Relaxed structures: Ba5Ga

In Ba5Ga, a fraction x of the Ga atoms was replaced by In. Every composition used one cell of 12 atoms with 2 of these sites, and the atoms and the lattice relaxed.

Ba5Ga (P4/mmm), relaxed in r2SCAN+SOC (our DFT code):
{"group": "P4/mmm", "cell": {"a": 4.225, "c": 18.388}, "sites": [["Ba", "1a", 0, 0, 0], ["Ba", "2g", 0, 0, 0.3992], ["Ba", "2h", 0.5, 0.5, 0.1956], ["Ga", "1d", 0.5, 0.5, 0.5]]}

Ba5Ga (P4/mmm), relaxed in HSE06 (our DFT code):
{"group": "P4/mmm", "cell": {"a": 4.272, "c": 18.338}, "sites": [["Ba", "1a", 0, 0, 0], ["Ba", "2g", 0, 0, 0.3979], ["Ba", "2h", 0.5, 0.5, 0.1952], ["Ga", "1d", 0.5, 0.5, 0.5]]}

Ba5Ga (P4/mmm), relaxed in HSE12s (our DFT code):
{"group": "P4/mmm", "cell": {"a": 4.279, "c": 18.31}, "sites": [["Ba", "1a", 0, 0, 0], ["Ba", "2g", 0, 0, 0.3975], ["Ba", "2h", 0.5, 0.5, 0.1949], ["Ga", "1d", 0.5, 0.5, 0.5]]}

Ba5Ga (P4/mmm), relaxed in rev-vdW-DF2 (CP2K):
{"group": "P4/mmm", "cell": {"a": 4.235, "c": 17.383}, "sites": [["Ba", "1a", 0, 0, 0], ["Ba", "2g", 0, 0, 0.3919], ["Ba", "2h", 0.5, 0.5, 0.1922], ["Ga", "1d", 0.5, 0.5, 0.5]]}

Ba10InGa (I4/mmm), relaxed in PBEsol (our DFT code):
{"group": "I4/mmm", "cell": {"a": 5.941, "c": 33.943}, "sites": [["Ba", "4d", 0, 0.5, 0.25], ["Ba", "4e", 0, 0, 0.1557], ["Ba", "4e", 0, 0, 0.3449], ["Ba", "8g", 0, 0.5, 0.0552], ["Ga", "2a", 0, 0, 0], ["In", "2b", 0, 0, 0.5]]}

Ba10InGa (I4/mmm), relaxed in r2SCAN+SOC (our DFT code):
{"group": "I4/mmm", "cell": {"a": 6.071, "c": 36.541}, "sites": [["Ba", "4d", 0, 0.5, 0.25], ["Ba", "4e", 0, 0, 0.1533], ["Ba", "4e", 0, 0, 0.3474], ["Ba", "8g", 0, 0.5, 0.0521], ["Ga", "2a", 0, 0, 0], ["In", "2b", 0, 0, 0.5]]}

Ba10InGa (I4/mmm), relaxed in HSE06 (our DFT code):
{"group": "I4/mmm", "cell": {"a": 6.133, "c": 36.425}, "sites": [["Ba", "4d", 0, 0.5, 0.25], ["Ba", "4e", 0, 0, 0.1535], ["Ba", "4e", 0, 0, 0.3472], ["Ba", "8g", 0, 0.5, 0.0527], ["Ga", "2a", 0, 0, 0], ["In", "2b", 0, 0, 0.5]]}

Ba10InGa (I4/mmm), relaxed in HSE12s (our DFT code):
{"group": "I4/mmm", "cell": {"a": 6.141, "c": 36.369}, "sites": [["Ba", "4d", 0, 0.5, 0.25], ["Ba", "4e", 0, 0, 0.1536], ["Ba", "4e", 0, 0, 0.347], ["Ba", "8g", 0, 0.5, 0.0529], ["Ga", "2a", 0, 0, 0], ["In", "2b", 0, 0, 0.5]]}

Ba10InGa (I4/mmm), relaxed in rev-vdW-DF2 (CP2K):
{"group": "I4/mmm", "cell": {"a": 6.075, "c": 34.603}, "sites": [["Ba", "4d", 0, 0.5, 0.25], ["Ba", "4e", 0, 0, 0.1549], ["Ba", "4e", 0, 0, 0.3455], ["Ba", "8g", 0, 0.5, 0.0557], ["Ga", "2a", 0, 0, 0], ["In", "2b", 0, 0, 0.5]]}

Ba5In (P4/mmm), relaxed in HSE06 (our DFT code):
{"group": "P4/mmm", "cell": {"a": 4.397, "c": 18.039}, "sites": [["Ba", "1a", 0, 0, 0], ["Ba", "2g", 0, 0, 0.3915], ["Ba", "2h", 0.5, 0.5, 0.1924], ["In", "1d", 0.5, 0.5, 0.5]]}

Ba5In (P4/mmm), relaxed in HSE12s (our DFT code):
{"group": "P4/mmm", "cell": {"a": 4.399, "c": 18.048}, "sites": [["Ba", "1a", 0, 0, 0], ["Ba", "2g", 0, 0, 0.3912], ["Ba", "2h", 0.5, 0.5, 0.1922], ["In", "1d", 0.5, 0.5, 0.5]]}
